Relaxed structures: CoSi

A uniaxial stress strained CoSi along [111]. Positive strain is tensile. The atoms and the rest of the lattice relaxed, so that the only stress is the imposed one.

CoSi (P213), relaxed in LDA (GPAW):
{"group": "P2_13", "cell": {"a": 4.362}, "sites": [["Co", "4a", 0.1042, 0.1042, 0.1042], ["Si", "4a", 0.0931, 0.5931, 0.9069]]}

CoSi (P213), relaxed in OFR2 (VASP):
{"group": "P2_13", "cell": {"a": 4.38}, "sites": [["Co", "4a", 0.1041, 0.1041, 0.1041], ["Si", "4a", 0.0934, 0.5934, 0.9066]]}

CoSi (P213), relaxed in HSE06 (VASP):
{"group": "P2_13", "cell": {"a": 4.36}, "sites": [["Co", "4a", 0.1055, 0.1055, 0.1055], ["Si", "4a", 0.0927, 0.5927, 0.9073]]}

CoSi (P213), -1% uniaxial strain along [111], relaxed in r2SCAN (VASP):
{"group": "R3", "cell": {"a": 6.215, "c": 7.516}, "sites": [["Co", "3a", 0, 0, 0.604], ["Co", "9b", 0.0967, 0.6946, 0.7984], ["Si", "3a", 0, 0, 0.9066], ["Si", "9b", 0.0416, 0.2712, 0.3647]]}

CoSi (P213), -1% uniaxial strain along [111], relaxed in PBEsol (Quantum ESPRESSO):
{"group": "R3", "cell": {"a": 6.218, "c": 7.518}, "sites": [["Co", "3a", 0, 0, 0.104], ["Co", "9b", 0.0967, 0.6946, 0.2984], ["Si", "3a", 0, 0, 0.407], ["Si", "9b", 0.042, 0.2713, 0.8646]]}

CoSi (P213), -1% uniaxial strain along [111], relaxed in LDA (GPAW):
{"group": "R3", "cell": {"a": 6.185, "c": 7.479}, "sites": [["Co", "3a", 0, 0, 0.604], ["Co", "9b", 0.0967, 0.6947, 0.7984], ["Si", "3a", 0, 0, 0.9072], ["Si", "9b", 0.0424, 0.2715, 0.3645]]}

CoSi (P213), -1% uniaxial strain along [111], relaxed in OFR2 (VASP):
{"group": "R3", "cell": {"a": 6.211, "c": 7.51}, "sites": [["Co", "3a", 0, 0, 0.1039], ["Co", "9b", 0.0967, 0.6948, 0.2985], ["Si", "3a", 0, 0, 0.4069], ["Si", "9b", 0.0419, 0.2714, 0.8646]]}

CoSi (P213), -1% uniaxial strain along [111], relaxed in HSE06 (VASP):
{"group": "R3", "cell": {"a": 6.185, "c": 7.476}, "sites": [["Co", "3a", 0, 0, 0.1053], ["Co", "9b", 0.0954, 0.6929, 0.2979], ["Si", "3a", 0, 0, 0.4077], ["Si", "9b", 0.043, 0.2719, 0.8645]]}

CoSi (P213), +1% uniaxial strain along [111], relaxed in r2SCAN (VASP):
{"group": "R3", "cell": {"a": 6.182, "c": 7.668}, "sites": [["Co", "3a", 0, 0, 0.3955], ["Co", "9b", 0.0274, 0.7643, 0.8679], ["Si", "3a", 0, 0, 0.0939], ["Si", "9b", 0.1046, 0.396, 0.3023]]}

CoSi (P213), +1% uniaxial strain along [111], relaxed in PBEsol (Quantum ESPRESSO):
{"group": "R3", "cell": {"a": 6.184, "c": 7.67}, "sites": [["Co", "3a", 0, 0, 0.3955], ["Co", "9b", 0.0274, 0.7643, 0.8679], ["Si", "3a", 0, 0, 0.0936], ["Si", "9b", 0.1048, 0.3957, 0.3024]]}

CoSi (P213), +1% uniaxial strain along [111], relaxed in LDA (GPAW):
{"group": "R3", "cell": {"a": 6.151, "c": 7.63}, "sites": [["Co", "3a", 0, 0, 0.3956], ["Co", "9b", 0.0275, 0.7643, 0.8679], ["Si", "3a", 0, 0, 0.0933], ["Si", "9b", 0.105, 0.3955, 0.3025]]}

CoSi (P213), +1% uniaxial strain along [111], relaxed in OFR2 (VASP):
{"group": "R3", "cell": {"a": 6.177, "c": 7.662}, "sites": [["Co", "3a", 0, 0, 0.3957], ["Co", "9b", 0.0276, 0.7644, 0.8678], ["Si", "3a", 0, 0, 0.0936], ["Si", "9b", 0.1048, 0.3958, 0.3024]]}

CoSi (P213), +1% uniaxial strain along [111], relaxed in HSE06 (VASP):
{"group": "R3", "cell": {"a": 6.149, "c": 7.627}, "sites": [["Co", "3a", 0, 0, 0.3942], ["Co", "9b", 0.0256, 0.7632, 0.8683], ["Si", "3a", 0, 0, 0.0928], ["Si", "9b", 0.1051, 0.3952, 0.3027]]}

CoSi (P213), +2% uniaxial strain along [111], relaxed in r2SCAN (VASP):
{"group": "R3", "cell": {"a": 6.166, "c": 7.744}, "sites": [["Co", "3a", 0, 0, 0.3953], ["Co", "9b", 0.0272, 0.7647, 0.8677], ["Si", "3a", 0, 0, 0.0941], ["Si", "9b", 0.105, 0.3962, 0.3025]]}

CoSi (P213), +2% uniaxial strain along [111], relaxed in PBEsol (Quantum ESPRESSO):
{"group": "R3", "cell": {"a": 6.168, "c": 7.746}, "sites": [["Co", "3a", 0, 0, 0.3954], ["Co", "9b", 0.0271, 0.7647, 0.8677], ["Si", "3a", 0, 0, 0.0938], ["Si", "9b", 0.1051, 0.3958, 0.3025]]}

CoSi (P213), +2% uniaxial strain along [111], relaxed in LDA (GPAW):
{"group": "R3", "cell": {"a": 6.135, "c": 7.705}, "sites": [["Co", "3a", 0, 0, 0.3955], ["Co", "9b", 0.0272, 0.7647, 0.8677], ["Si", "3a", 0, 0, 0.0935], ["Si", "9b", 0.1052, 0.3956, 0.3026]]}

CoSi (P213), +2% uniaxial strain along [111], relaxed in OFR2 (VASP):
{"group": "R3", "cell": {"a": 6.16, "c": 7.737}, "sites": [["Co", "3a", 0, 0, 0.3955], ["Co", "9b", 0.0274, 0.7649, 0.8677], ["Si", "3a", 0, 0, 0.0938], ["Si", "9b", 0.1052, 0.396, 0.3025]]}

CoSi (P213), +2% uniaxial strain along [111], relaxed in HSE06 (VASP):
{"group": "R3", "cell": {"a": 6.131, "c": 7.702}, "sites": [["Co", "3a", 0, 0, 0.3942], ["Co", "9b", 0.0249, 0.7642, 0.868], ["Si", "3a", 0, 0, 0.0934], ["Si", "9b", 0.1054, 0.3952, 0.3028]]}

CoSi (P213), +2% uniaxial strain along [111], other dimensions held, relaxed in r2SCAN (VASP):
{"group": "R3", "cell": {"a": 6.199, "c": 7.744}, "sites": [["Co", "3a", 0, 0, 0.395], ["Co", "9b", 0.0267, 0.7642, 0.8679], ["Si", "3a", 0, 0, 0.0938], ["Si", "9b", 0.1049, 0.396, 0.3025]]}

CoSi (P213), +2% uniaxial strain along [111], other dimensions held, relaxed in PBEsol (Quantum ESPRESSO):
{"group": "R3", "cell": {"a": 6.201, "c": 7.746}, "sites": [["Co", "3a", 0, 0, 0.395], ["Co", "9b", 0.0266, 0.7642, 0.868], ["Si", "3a", 0, 0, 0.0935], ["Si", "9b", 0.105, 0.3956, 0.3025]]}

CoSi (P213), +2% uniaxial strain along [111], other dimensions held, relaxed in LDA (GPAW):
{"group": "R3", "cell": {"a": 6.168, "c": 7.705}, "sites": [["Co", "3a", 0, 0, 0.395], ["Co", "9b", 0.0267, 0.7642, 0.868], ["Si", "3a", 0, 0, 0.0932], ["Si", "9b", 0.1052, 0.3954, 0.3026]]}

CoSi (P213), +2% uniaxial strain along [111], other dimensions held, relaxed in OFR2 (VASP):
{"group": "R3", "cell": {"a": 6.194, "c": 7.737}, "sites": [["Co", "3a", 0, 0, 0.395], ["Co", "9b", 0.0268, 0.7643, 0.8679], ["Si", "3a", 0, 0, 0.0936], ["Si", "9b", 0.1051, 0.3958, 0.3025]]}

CoSi (P213), +2% uniaxial strain along [111], other dimensions held, relaxed in HSE06 (VASP):
{"group": "R3", "cell": {"a": 6.166, "c": 7.702}, "sites": [["Co", "3a", 0, 0, 0.3935], ["Co", "9b", 0.0241, 0.7636, 0.8683], ["Si", "3a", 0, 0, 0.0931], ["Si", "9b", 0.1055, 0.395, 0.3028]]}
